Relaxed structures: CaMgC2O6

Biaxial strain was applied to CaMgC2O6 in the (0001) plane. Positive strain is tensile. Indices refer to the conventional cell of the ordered crystal (R-3). The atoms and the rest of the lattice relaxed, so that the only stress is the imposed one.

CaMgC2O6 (R-3), relaxed in r2SCAN+rVV10 (VASP):
{"group": "R-3", "cell": {"a": 4.805, "c": 15.75}, "sites": [["C", "6c", 0, 0, 0.2574], ["Ca", "3b", 0, 0, 0.5], ["Mg", "3a", 0, 0, 0], ["O", "18f", 0.0359, 0.7514, 0.7437]]}

CaMgC2O6 (R-3), -1.2% biaxial strain in the (0001) plane, relaxed in PBEsol (VASP):
{"group": "R-3", "cell": {"a": 4.761, "c": 16.069}, "sites": [["C", "6c", 0, 0, 0.2575], ["Ca", "3b", 0, 0, 0.5], ["Mg", "3a", 0, 0, 0], ["O", "18f", 0.0315, 0.7458, 0.7436]]}

CaMgC2O6 (R-3), -1.2% biaxial strain in the (0001) plane, relaxed in r2SCAN+rVV10 (VASP):
{"group": "R-3", "cell": {"a": 4.748, "c": 15.965}, "sites": [["C", "6c", 0, 0, 0.2576], ["Ca", "3b", 0, 0, 0.5], ["Mg", "3a", 0, 0, 0], ["O", "18f", 0.0345, 0.2868, 0.7435]]}

CaMgC2O6 (R-3), -2.4% biaxial strain in the (0001) plane, relaxed in PBEsol (VASP):
{"group": "R-3", "cell": {"a": 4.703, "c": 16.297}, "sites": [["C", "6c", 0, 0, 0.2577], ["Ca", "3b", 0, 0, 0.5], ["Mg", "3a", 0, 0, 0], ["O", "18f", 0.0295, 0.2878, 0.7433]]}

CaMgC2O6 (R-3), -2.4% biaxial strain in the (0001) plane, relaxed in r2SCAN+rVV10 (VASP):
{"group": "R-3", "cell": {"a": 4.691, "c": 16.193}, "sites": [["C", "6c", 0, 0, 0.2579], ["Ca", "3b", 0, 0, 0.5], ["Mg", "3a", 0, 0, 0], ["O", "18f", 0.0325, 0.7435, 0.7432]]}

CaMgC2O6 (R-3), -3.6% biaxial strain in the (0001) plane, relaxed in PBEsol (VASP):
{"group": "R-3", "cell": {"a": 4.645, "c": 16.535}, "sites": [["C", "6c", 0, 0, 0.2581], ["Ca", "3b", 0, 0, 0.5], ["Mg", "3a", 0, 0, 0], ["O", "18f", 0.0271, 0.2899, 0.743]]}

CaMgC2O6 (R-3), -3.6% biaxial strain in the (0001) plane, relaxed in r2SCAN+rVV10 (VASP):
{"group": "R-3", "cell": {"a": 4.633, "c": 16.427}, "sites": [["C", "6c", 0, 0, 0.2582], ["Ca", "3b", 0, 0, 0.5], ["Mg", "3a", 0, 0, 0], ["O", "18f", 0.03, 0.291, 0.7429]]}

CaMgC2O6 (R-3), -3.6% biaxial strain in the (0001) plane, other dimensions held, relaxed in PBEsol (VASP):
{"group": "R-3", "cell": {"a": 4.645, "c": 15.851}, "sites": [["C", "6c", 0, 0, 0.2574], ["Ca", "3b", 0, 0, 0.5], ["Mg", "3a", 0, 0, 0], ["O", "18f", 0.0303, 0.2905, 0.7437]]}

CaMgC2O6 (R-3), -3.6% biaxial strain in the (0001) plane, other dimensions held, relaxed in r2SCAN+rVV10 (VASP):
{"group": "R-3", "cell": {"a": 4.633, "c": 15.751}, "sites": [["C", "6c", 0, 0, 0.2575], ["Ca", "3b", 0, 0, 0.5], ["Mg", "3a", 0, 0, 0], ["O", "18f", 0.0332, 0.2915, 0.7436]]}
